Relaxed structures: CaAg2TeSe4

One point defect at a time was put into CaAg2TeSe4: Te-on-Ca antisite; Ag vacancy (site 1 of 2); Ag vacancy (site 2 of 2). The perfect cell has 32 atoms. Its lattice was held, and the atoms relaxed.

CaAg2TeSe4 (Imma), relaxed in PBEsol:
{"group": "Imma", "cell": {"a": 7.956, "b": 8.037, "c": 11.417}, "sites": [["Ag", "4a", 0, 0, 0], ["Ag", "4c", 0.25, 0.25, 0.25], ["Ca", "4b", 0, 0, 0.5], ["Se", "8h", 0, 0.0089, 0.2455], ["Se", "8i", 0.2372, 0.25, 0.9998], ["Te", "4d", 0.25, 0.25, 0.75]]}

A neutral Te-on-Ca antisite in CaAg2TeSe4 (Imma), 32-atom cell, relaxed in r2SCAN:
{"group": "P2/m", "cell": {"a": 8.169, "b": 8.059, "c": 11.615, "beta": 90.0}, "sites": [["Ag", "1a", 0, 0, 0], ["Ag", "1d", 0.5, 0, 0], ["Ag", "1f", 0, 0.5, 0.5], ["Ag", "1h", 0.5, 0.5, 0.5], ["Ag", "4o", 0.2518, 0.2491, 0.2493], ["Ca", "1c", 0, 0, 0.5], ["Ca", "1e", 0.5, 0.5, 0], ["Ca", "1g", 0.5, 0, 0.5], ["Se", "2m", 0.0015, 0, 0.2482], ["Se", "2m", 0.4793, 0, 0.2394], ["Se", "2n", 0.024, 0.5, 0.2471], ["Se", "2n", 0.4992, 0.5, 0.7467], ["Se", "4o", 0.2428, 0.2488, 0.9983], ["Se", "4o", 0.2483, 0.2591, 0.5067], ["Te", "1b", 0, 0.5, 0], ["Te", "4o", 0.2495, 0.2495, 0.7446]]}

A neutral Te-on-Ca antisite in CaAg2TeSe4 (Imma), 32-atom cell, relaxed in PBEsol:
{"group": "P2/m", "cell": {"a": 8.037, "b": 7.956, "c": 11.417, "beta": 90.0}, "sites": [["Ag", "1a", 0, 0, 0], ["Ag", "1d", 0.5, 0, 0], ["Ag", "1f", 0, 0.5, 0.5], ["Ag", "1h", 0.5, 0.5, 0.5], ["Ag", "4o", 0.2515, 0.2492, 0.2518], ["Ca", "1c", 0, 0, 0.5], ["Ca", "1e", 0.5, 0.5, 0], ["Ca", "1g", 0.5, 0, 0.5], ["Se", "2m", 0.0101, 0, 0.245], ["Se", "2m", 0.4802, 0, 0.236], ["Se", "2n", 0.0209, 0.5, 0.251], ["Se", "2n", 0.4913, 0.5, 0.2551], ["Se", "4o", 0.2438, 0.2443, 0.0018], ["Se", "4o", 0.2488, 0.2625, 0.5013], ["Te", "1b", 0, 0.5, 0], ["Te", "4o", 0.2497, 0.2496, 0.7463]]}

A neutral Ag vacancy (site 1 of 2) in CaAg2TeSe4 (Imma), 32-atom cell, relaxed in r2SCAN:
{"group": "P2/m", "cell": {"a": 8.169, "b": 8.059, "c": 11.615, "beta": 90.0}, "sites": [["Ag", "1a", 0, 0, 0], ["Ag", "1f", 0, 0.5, 0.5], ["Ag", "1h", 0.5, 0.5, 0.5], ["Ag", "4o", 0.2466, 0.2477, 0.2638], ["Ca", "1b", 0, 0.5, 0], ["Ca", "1c", 0, 0, 0.5], ["Ca", "1e", 0.5, 0.5, 0], ["Ca", "1g", 0.5, 0, 0.5], ["Se", "2m", 0.0027, 0, 0.7543], ["Se", "2m", 0.4999, 0, 0.7544], ["Se", "2n", 0.001, 0.5, 0.2497], ["Se", "2n", 0.4933, 0.5, 0.2488], ["Se", "4o", 0.2499, 0.2628, 0.4965], ["Se", "4o", 0.2514, 0.2407, 0.992], ["Te", "4o", 0.2552, 0.2482, 0.7678]]}

A neutral Ag vacancy (site 1 of 2) in CaAg2TeSe4 (Imma), 32-atom cell, relaxed in PBEsol:
{"group": "P2/m", "cell": {"a": 8.037, "b": 7.956, "c": 11.417, "beta": 90.0}, "sites": [["Ag", "1a", 0, 0, 0], ["Ag", "1f", 0, 0.5, 0.5], ["Ag", "1h", 0.5, 0.5, 0.5], ["Ag", "4o", 0.2487, 0.2483, 0.2547], ["Ca", "1b", 0, 0.5, 0], ["Ca", "1c", 0, 0, 0.5], ["Ca", "1e", 0.5, 0.5, 0], ["Ca", "1g", 0.5, 0, 0.5], ["Se", "2m", 0.0072, 0, 0.2448], ["Se", "2m", 0.4935, 0, 0.2439], ["Se", "2n", 0.0053, 0.5, 0.2543], ["Se", "2n", 0.4877, 0.5, 0.2522], ["Se", "4o", 0.2499, 0.2657, 0.4969], ["Se", "4o", 0.2499, 0.2362, 0.9984], ["Te", "4o", 0.254, 0.248, 0.7617]]}

A neutral Ag vacancy (site 2 of 2) in CaAg2TeSe4 (Imma), 32-atom cell, relaxed in r2SCAN:
{"group": "P2/m", "cell": {"a": 8.059, "b": 8.169, "c": 11.615, "beta": 90.0}, "sites": [["Ag", "1a", 0, 0, 0], ["Ag", "1f", 0, 0.5, 0.5], ["Ag", "1h", 0.5, 0.5, 0.5], ["Ag", "4o", 0.2563, 0.2459, 0.2446], ["Ca", "4o", 0.249, 0.2497, 0.7505], ["Se", "2m", 0.0117, 0, 0.2555], ["Se", "2m", 0.4925, 0, 0.2609], ["Se", "2n", 0.0122, 0.5, 0.2481], ["Se", "2n", 0.4915, 0.5, 0.2463], ["Se", "4o", 0.2446, 0.2537, 0.001], ["Se", "4o", 0.2494, 0.2534, 0.4978], ["Te", "1b", 0, 0.5, 0], ["Te", "1c", 0, 0, 0.5], ["Te", "1e", 0.5, 0.5, 0], ["Te", "1g", 0.5, 0, 0.5]]}

A neutral Ag vacancy (site 2 of 2) in CaAg2TeSe4 (Imma), 32-atom cell, relaxed in PBEsol:
{"group": "P2/m", "cell": {"a": 7.956, "b": 8.037, "c": 11.417, "beta": 90.0}, "sites": [["Ag", "1a", 0, 0, 0], ["Ag", "1f", 0, 0.5, 0.5], ["Ag", "1h", 0.5, 0.5, 0.5], ["Ag", "4o", 0.2605, 0.2464, 0.2438], ["Ca", "4o", 0.2454, 0.2501, 0.7489], ["Se", "2m", 0.0191, 0, 0.2504], ["Se", "2m", 0.4931, 0, 0.2576], ["Se", "2n", 0.0196, 0.5, 0.2532], ["Se", "2n", 0.4905, 0.5, 0.251], ["Se", "4o", 0.2439, 0.2495, 0.002], ["Se", "4o", 0.2496, 0.2594, 0.4943], ["Te", "1b", 0, 0.5, 0], ["Te", "1c", 0, 0, 0.5], ["Te", "1e", 0.5, 0.5, 0], ["Te", "1g", 0.5, 0, 0.5]]}
